Relaxed structures: Sc2Ni6Si

The outermost plane of Ni on both faces of a (0001) film of Sc2Ni6Si was replaced by Fe, Pd or Pt. The film has 18 atoms in its cell. They relaxed, at the in-plane lattice that an earlier step gave it.

A (0001) film of Sc2Ni6Si, about 11 Å thick (on the ordered crystal's own axes), relaxed in PBEsol:
18
Lattice="4.9847 0 0 -2.4923 4.3168 0 0 0 21.6879" pbc="T T F"
Ni 1.284 0.741 6.537
Ni 3.701 0.741 6.537
Ni 2.492 2.834 6.537
Sc 0 2.878 7.496
Si 0 0 8.222
Sc 2.492 1.439 8.974
Ni 0 1.498 9.898
Ni -1.195 3.568 9.898
Ni 1.195 3.568 9.898
Ni 1.297 0.749 11.79
Ni 3.687 0.749 11.79
Ni 2.492 2.819 11.79
Sc 0 2.878 12.714
Si 0 0 13.466
Sc 2.492 1.439 14.192
Ni 0 1.483 15.151
Ni -1.208 3.575 15.151
Ni 1.208 3.575 15.151

A (0001) film of Sc2Ni6Si, about 11 Å thick (on the ordered crystal's own axes), relaxed in r2SCAN:
18
Lattice="4.9847 0 0 -2.4923 4.3168 0 0 0 21.6879" pbc="T T F"
Ni 1.28 0.739 6.5
Ni 3.705 0.739 6.5
Ni 2.492 2.839 6.5
Sc 0 2.878 7.477
Si 0 0 8.203
Sc 2.492 1.439 8.956
Ni 0 1.495 9.891
Ni -1.198 3.569 9.891
Ni 1.198 3.569 9.891
Ni 1.295 0.748 11.797
Ni 3.69 0.748 11.797
Ni 2.492 2.822 11.797
Sc 0 2.878 12.732
Si 0 0 13.485
Sc 2.492 1.439 14.211
Ni 0 1.478 15.188
Ni -1.213 3.578 15.188
Ni 1.213 3.578 15.188

A (0001) film of Sc2Ni6Si, about 11 Å thick (on the ordered crystal's own axes), with Fe for the outermost Ni, spin-polarized, relaxed in PBEsol:
18
Lattice="4.9847 0 0 -2.4923 4.3168 0 0 0 21.6151" pbc="T T F"
Fe 1.295 0.748 6.328
Fe 3.69 0.748 6.328
Fe 2.492 2.821 6.328
Sc 0 2.878 7.508
Si 0 0 8.131
Sc 2.492 1.439 8.933
Ni 0 1.489 9.865
Ni -1.203 3.572 9.865
Ni 1.203 3.572 9.865
Ni 1.289 0.744 11.75
Ni 3.695 0.744 11.75
Ni 2.492 2.828 11.75
Sc 0 2.878 12.682
Si 0 0 13.484
Sc 2.492 1.439 14.107
Fe 0 1.495 15.287
Fe -1.197 3.569 15.287
Fe 1.197 3.569 15.287

A (0001) film of Sc2Ni6Si, about 11 Å thick (on the ordered crystal's own axes), with Fe for the outermost Ni, spin-polarized, relaxed in r2SCAN:
18
Lattice="4.9847 0 0 -2.4923 4.3168 0 0 0 21.6151" pbc="T T F"
Fe 1.287 0.743 6.16
Fe 3.698 0.743 6.16
Fe 2.492 2.831 6.16
Sc 0 2.878 7.504
Si 0 0 8.087
Sc 2.492 1.439 8.982
Ni 0 1.478 9.853
Ni -1.213 3.578 9.853
Ni 1.213 3.578 9.853
Ni 1.28 0.739 11.762
Ni 3.705 0.739 11.762
Ni 2.492 2.839 11.762
Sc 0 2.878 12.633
Si 0 0 13.528
Sc 2.492 1.439 14.112
Fe 0 1.486 15.455
Fe -1.206 3.574 15.455
Fe 1.206 3.574 15.455

A (0001) film of Sc2Ni6Si, about 11 Å thick (on the ordered crystal's own axes), with Pd for the outermost Ni, relaxed in PBEsol:
18
Lattice="4.9847 0 0 -2.4923 4.3168 0 0 0 21.6151" pbc="T T F"
Pd 1.256 0.725 6.293
Pd 3.729 0.725 6.293
Pd 2.492 2.867 6.293
Sc 0 2.878 7.482
Si 0 0 8.208
Sc 2.492 1.439 8.951
Ni 0 1.501 9.859
Ni -1.192 3.566 9.859
Ni 1.192 3.566 9.859
Ni 1.3 0.751 11.756
Ni 3.685 0.751 11.756
Ni 2.492 2.816 11.756
Sc 0 2.878 12.664
Si 0 0 13.407
Sc 2.492 1.439 14.133
Pd 0 1.45 15.322
Pd -1.237 3.592 15.322
Pd 1.237 3.592 15.322

A (0001) film of Sc2Ni6Si, about 11 Å thick (on the ordered crystal's own axes), with Pd for the outermost Ni, relaxed in r2SCAN:
18
Lattice="4.9847 0 0 -2.4923 4.3168 0 0 0 21.6151" pbc="T T F"
Pd 1.254 0.724 6.249
Pd 3.73 0.724 6.249
Pd 2.492 2.869 6.249
Sc 0 2.878 7.462
Si 0 0 8.192
Sc 2.492 1.439 8.947
Ni 0 1.498 9.852
Ni -1.195 3.568 9.852
Ni 1.195 3.568 9.852
Ni 1.297 0.749 11.763
Ni 3.687 0.749 11.763
Ni 2.492 2.819 11.763
Sc 0 2.878 12.668
Si 0 0 13.423
Sc 2.492 1.439 14.153
Pd 0 1.448 15.366
Pd -1.238 3.593 15.366
Pd 1.238 3.593 15.366

A (0001) film of Sc2Ni6Si, about 11 Å thick (on the ordered crystal's own axes), with Pt for the outermost Ni, relaxed in PBEsol:
18
Lattice="4.9847 0 0 -2.4923 4.3168 0 0 0 21.6151" pbc="T T F"
Pt 1.256 0.725 6.278
Pt 3.729 0.725 6.278
Pt 2.492 2.867 6.278
Sc 0 2.878 7.464
Si 0 0 8.224
Sc 2.492 1.439 8.933
Ni 0 1.503 9.857
Ni -1.191 3.565 9.857
Ni 1.191 3.565 9.857
Ni 1.302 0.752 11.758
Ni 3.683 0.752 11.758
Ni 2.492 2.814 11.758
Sc 0 2.878 12.682
Si 0 0 13.391
Sc 2.492 1.439 14.151
Pt 0 1.45 15.337
Pt -1.237 3.592 15.337
Pt 1.237 3.592 15.337

A (0001) film of Sc2Ni6Si, about 11 Å thick (on the ordered crystal's own axes), with Pt for the outermost Ni, relaxed in r2SCAN:
18
Lattice="4.9847 0 0 -2.4923 4.3168 0 0 0 21.6151" pbc="T T F"
Pt 1.255 0.725 6.241
Pt 3.73 0.725 6.241
Pt 2.492 2.868 6.241
Sc 0 2.878 7.445
Si 0 0 8.206
Sc 2.492 1.439 8.933
Ni 0 1.499 9.848
Ni -1.194 3.567 9.848
Ni 1.194 3.567 9.848
Ni 1.298 0.75 11.767
Ni 3.686 0.75 11.767
Ni 2.492 2.818 11.767
Sc 0 2.878 12.682
Si 0 0 13.409
Sc 2.492 1.439 14.17
Pt 0 1.449 15.374
Pt -1.237 3.592 15.374
Pt 1.237 3.592 15.374
